Orthorhombic Sc6Cu5Zn from first principles

The starting structure is a calculated one from the Alexandria database (agm006090198).

How was it computed?
r2SCAN: meta-GGA DFT (our DFT code), gave the structure
HSE06: hybrid DFT (our DFT code), at the r2SCAN geometry
PBEsol: plane-wave DFT (our DFT code), relaxed for itself
PET-MAD-S 1.6: machine-learned potential, relaxed for itself

Computing times, on virtual CPUs of a shared AMD EPYC server
Method | k-points | One run
r2SCAN (our DFT code) | 7×7×5 | 93 s on 1 CPU
r2SCAN (VASP) | 7×7×5 | not given
PBEsol (our DFT code) | 7×7×5 | 59 s on 1 CPU
r2SCAN+D3(BJ) (our DFT code) | 7×7×5 | 61 s on 1 CPU
HSE06 (our DFT code) | 7×7×5 | 49 s on 12 CPUs
PET-MAD-S 1.6 | n/a | under 1 s on 1 CPU
One run is the wall time to compute the 12-atom cell from scratch, at fixed geometry with those k-points, plus any analysis of its bands, orbitals and charges, which differs between methods.

HSE06 tends to make a metal's bands too wide and its moments too large, so a GGA is often nearer to measurement. The density of states is a broadened average over interpolated bands, and can be 20% or more from the value at the Fermi level itself.

Where are the atoms?
Orthorhombic, Cmmm (No. 65), with a = 4.598 Å, b = 13.792 Å, c = 6.510 Å
Sc 4k (0, 0, 0.245), 8n (0, 0.3313, 0.248)
Cu 2b (0, 1/2, 0), 4i (0, 0.1666, 0), 4j (0, 0.1624, 1/2)
Zn 2c (0, 1/2, 1/2)

What does the calculation predict?
Property | r2SCAN | HSE06 | PBEsol | PET-MAD-S 1.6
Formation energy (eV/atom) | −0.308 | n/a | −0.287 | −0.315
Volume per atom (Å³) | 17.20 | n/a | 16.76 | 17.28
Bulk modulus (GPa) | n/a | n/a | 96 | 81
Density of states within 0.4 eV of E_F (states/eV per atom) | 0.70 | 0.54 | 0.83 | n/a
Shear modulus (GPa) | n/a | n/a | 45 | 42
Debye temperature from elasticity (K) | n/a | n/a | 374 | 362
Highest phonon at Γ (cm⁻¹) | n/a | n/a | 243 | 237

It has no band gap in r2SCAN. It has none in HSE06 either.

What is known of its stability?
At 0 K, PBEsol finds no imaginary vibration at the zone centre.